MgCd2Zn3O6 (C2)

MgCd2Zn3O6 was derived from CdZnO2 (P-4m2; itself made from ZnO by substitution) by replacing 33.3% of the Cd by Mg in an ordered pattern.

Method
PBE: plane-wave DFT (our DFT code), gave the structure
B3LYP: hybrid DFT (VASP), at the PBE geometry
MACE-MPA-0: machine-learned potential, relaxed for itself

Computing times, on virtual CPUs of a shared Intel Xeon (Granite Rapids) server
Method | k-points | One run
PBE (our DFT code) | 6×6×4 | 2.2 min on 1 CPU
r2SCAN+D4 (VASP) | 6×6×4 | not given
B3LYP (VASP) | 3×3×2 | not given
MACE-MPA-0 | n/a | under 1 s on 1 CPU
One run is the wall time to compute the 12-atom cell from scratch, at fixed geometry with those k-points, plus any analysis of its bands, orbitals and charges, which differs between methods.

Properties
Property | Method and value
Band gap (eV) | PBE gives 0.56, B3LYP gives 2.44
Formation energy (eV/atom) | PBE gives −1.453, MACE-MPA-0 gives −1.605
Volume per atom (Å³) | PBE gives 13.66, MACE-MPA-0 gives 13.76
Bulk modulus (GPa) | PBE gives 112, MACE-MPA-0 gives 108
Harmonic-mean electron mass (m_e) | PBE gives 0.126
Harmonic-mean hole mass (m_e) | PBE gives 0.41

In PBE the gap is direct in this ordered cell; the valence edge is mainly O p; the conduction edge is mainly Cd s, Zn s and O s.

Stability
At 0 K, PBE finds no imaginary vibration at the zone centre. Its PBE energy of mixing from CdZnO2 and MgZnO2 in the P-4m2 structure is +5 meV/atom.

Structure
data_MgCd2Zn3O6
_symmetry_space_group_name_H-M 'C2'
_symmetry_Int_Tables_number 5
_cell_length_a 10.669
_cell_length_b 4.787
_cell_length_c 6.759
_cell_angle_alpha 90
_cell_angle_beta 108.24
_cell_angle_gamma 90
loop_
_atom_site_label
_atom_site_fract_x
_atom_site_fract_y
_atom_site_fract_z
O1 0.1644 0.441 0.5661
O2 0.0132 0.8963 0.2592
O3 0.1552 0.4123 0.0964
Zn1 0.1673 0.1652 0.3408
Zn2 0 0.6708 0
Mg1 0 0.6679 0.5
Cd1 0.1637 0.1658 0.8273